Relaxed structures: TaPtSi

In TaPtSi, a fraction x of the Si atoms was replaced by Ge. Every composition used one cell of 12 atoms with 4 of these sites, and the atoms and the lattice relaxed.

Ta4Pt4Si3Ge (Pm), relaxed in PBEsol:
{"group": "Pm", "cell": {"a": 6.406, "b": 3.821, "c": 7.416, "beta": 90.15}, "sites": [["Ge", "1a", 0.7715, 0, 0.3711], ["Pt", "1a", 0.1631, 0, 0.43], ["Pt", "1a", 0.6458, 0, 0.056], ["Pt", "1b", 0.3475, 0.5, 0.9328], ["Pt", "1b", 0.8447, 0.5, 0.5806], ["Si", "1a", 0.2672, 0, 0.1251], ["Si", "1b", 0.2274, 0.5, 0.6254], ["Si", "1b", 0.7329, 0.5, 0.8781], ["Ta", "1a", 0.0291, 0, 0.8356], ["Ta", "1a", 0.5219, 0, 0.6645], ["Ta", "1b", 0.4751, 0.5, 0.3374], ["Ta", "1b", 0.9738, 0.5, 0.1632]]}

Ta4Pt4Si3Ge (Pm), relaxed in HSE06:
{"group": "Pm", "cell": {"a": 6.468, "b": 3.801, "c": 7.438, "beta": 90.17}, "sites": [["Ge", "1a", 0.775, 0, 0.3702], ["Pt", "1a", 0.1638, 0, 0.4278], ["Pt", "1a", 0.6446, 0, 0.0549], ["Pt", "1b", 0.3488, 0.5, 0.9337], ["Pt", "1b", 0.8432, 0.5, 0.5831], ["Si", "1a", 0.2686, 0, 0.1259], ["Si", "1b", 0.2243, 0.5, 0.626], ["Si", "1b", 0.7321, 0.5, 0.8777], ["Ta", "1a", 0.03, 0, 0.8377], ["Ta", "1a", 0.5192, 0, 0.6609], ["Ta", "1b", 0.4774, 0.5, 0.3412], ["Ta", "1b", 0.9731, 0.5, 0.1609]]}

Ta2Pt2SiGe (Pmn21), relaxed in PBEsol:
{"group": "Pmn2_1", "cell": {"a": 3.85, "b": 6.416, "c": 7.438}, "sites": [["Ge", "2a", 0, 0.0168, 0.1258], ["Pt", "2a", 0, 0.4117, 0.0678], ["Pt", "2a", 0, 0.8944, 0.4327], ["Si", "2a", 0, 0.5173, 0.3747], ["Ta", "2a", 0, 0.2789, 0.6645], ["Ta", "2a", 0, 0.7738, 0.8346]]}

Ta2Pt2SiGe (Pmn21), relaxed in HSE06:
{"group": "Pmn2_1", "cell": {"a": 3.825, "b": 6.488, "c": 7.462}, "sites": [["Ge", "2a", 0, 0.0202, 0.1271], ["Pt", "2a", 0, 0.4117, 0.0686], ["Pt", "2a", 0, 0.8946, 0.4317], ["Si", "2a", 0, 0.5205, 0.3735], ["Ta", "2a", 0, 0.2778, 0.6606], ["Ta", "2a", 0, 0.7726, 0.8386]]}

Ta4Pt4SiGe3 (Pm), relaxed in PBEsol:
{"group": "Pm", "cell": {"a": 6.428, "b": 3.866, "c": 7.501, "beta": 90.44}, "sites": [["Ge", "1a", 0.7267, 0, 0.1259], ["Ge", "1b", 0.272, 0.5, 0.8716], ["Ge", "1b", 0.7649, 0.5, 0.6238], ["Pt", "1a", 0.3325, 0, 0.0824], ["Pt", "1a", 0.8558, 0, 0.4328], ["Pt", "1b", 0.1549, 0.5, 0.5551], ["Pt", "1b", 0.6595, 0.5, 0.9295], ["Si", "1a", 0.2344, 0, 0.3795], ["Ta", "1a", 0.4709, 0, 0.6647], ["Ta", "1a", 0.9778, 0, 0.8373], ["Ta", "1b", 0.0242, 0.5, 0.1641], ["Ta", "1b", 0.5264, 0.5, 0.3334]]}

Ta4Pt4SiGe3 (Pm), relaxed in HSE06:
{"group": "Pm", "cell": {"a": 6.516, "b": 3.83, "c": 7.536, "beta": 90.44}, "sites": [["Ge", "1a", 0.7224, 0, 0.1275], ["Ge", "1b", 0.2765, 0.5, 0.8697], ["Ge", "1b", 0.7685, 0.5, 0.626], ["Pt", "1a", 0.3323, 0, 0.0848], ["Pt", "1a", 0.8563, 0, 0.4326], ["Pt", "1b", 0.1539, 0.5, 0.5539], ["Pt", "1b", 0.6593, 0.5, 0.9278], ["Si", "1a", 0.2315, 0, 0.3777], ["Ta", "1a", 0.4706, 0, 0.66], ["Ta", "1a", 0.9804, 0, 0.8436], ["Ta", "1b", 0.0214, 0.5, 0.1582], ["Ta", "1b", 0.5269, 0.5, 0.3382]]}

TaPtGe (Pnma), relaxed in PBEsol:
{"group": "Pnma", "cell": {"a": 6.403, "b": 3.915, "c": 7.516}, "sites": [["Ge", "4c", 0.2341, 0.75, 0.6235], ["Pt", "4c", 0.1575, 0.25, 0.432], ["Ta", "4c", 0.0262, 0.25, 0.8316]]}

TaPtGe (Pnma), relaxed in HSE06:
{"group": "Pnma", "cell": {"a": 6.535, "b": 3.845, "c": 7.585}, "sites": [["Ge", "4c", 0.2257, 0.75, 0.6267], ["Pt", "4c", 0.1582, 0.25, 0.4293], ["Ta", "4c", 0.0236, 0.25, 0.8419]]}
